Relaxed structures: Sb4S3SeTe2

A uniaxial stress strained a sheet of Sb4S3SeTe2 along a shortest lattice vector. Positive strain is tensile. The atoms and the rest of the lattice relaxed, so that the only stress is the imposed one.

A sheet of Sb4S3SeTe2, +1% uniaxial strain along a shortest lattice vector, relaxed in PBEsol:
10
Lattice="0 -6.9225 0 4.0552 0 0 0 0 19.9607" pbc="T T F"
Se 2.028 -5.705 6.533
S 0 -2.287 6.531
Sb 2.028 -1.203 7.895
Sb 0 -4.484 8.034
S 2.028 -3.458 9.842
Te 0 -6.921 9.891
Sb 0 -2.479 11.696
Sb 2.028 -5.681 11.833
S 0 -4.621 13.235
Te 2.028 -1.236 13.451

A sheet of Sb4S3SeTe2, +2% uniaxial strain along a shortest lattice vector, relaxed in PBEsol:
10
Lattice="0 -6.9027 0 4.0953 0 0 0 0 19.9607" pbc="T T F"
Se 2.048 -5.67 6.545
S 0 -2.261 6.544
Sb 2.048 -1.184 7.9
Sb 0 -4.455 8.04
S 2.048 -3.45 9.844
Te 0 0 9.89
Sb 0 -2.486 11.695
Sb 2.048 -5.675 11.822
S 0 -4.63 13.221
Te 2.048 -1.253 13.44

A sheet of Sb4S3SeTe2, +4% uniaxial strain along a shortest lattice vector, relaxed in PBEsol:
10
Lattice="0 -6.8636 0 4.1756 0 0 0 0 19.9607" pbc="T T F"
Se 2.088 -5.6 6.57
S 0 -2.211 6.571
Sb 2.088 -1.146 7.907
Sb 0 -4.396 8.055
S 2.088 -3.435 9.848
Te 0 -0.004 9.888
Sb 0 -2.5 11.694
Sb 2.088 -5.662 11.8
S 0 -4.647 13.192
Te 2.088 -1.286 13.417

A sheet of Sb4S3SeTe2, +4% uniaxial strain along a shortest lattice vector, other dimensions held, relaxed in PBEsol:
10
Lattice="0 -6.9423 0 4.1756 0 0 0 0 19.9607" pbc="T T F"
Se 2.088 -5.687 6.587
S 0 -2.255 6.595
Sb 2.088 -1.173 7.913
Sb 0 -4.466 8.066
S 2.088 -3.481 9.852
Te 0 -0.003 9.887
Sb 0 -2.514 11.693
Sb 2.088 -5.711 11.779
S 0 -4.673 13.166
Te 2.088 -1.278 13.403
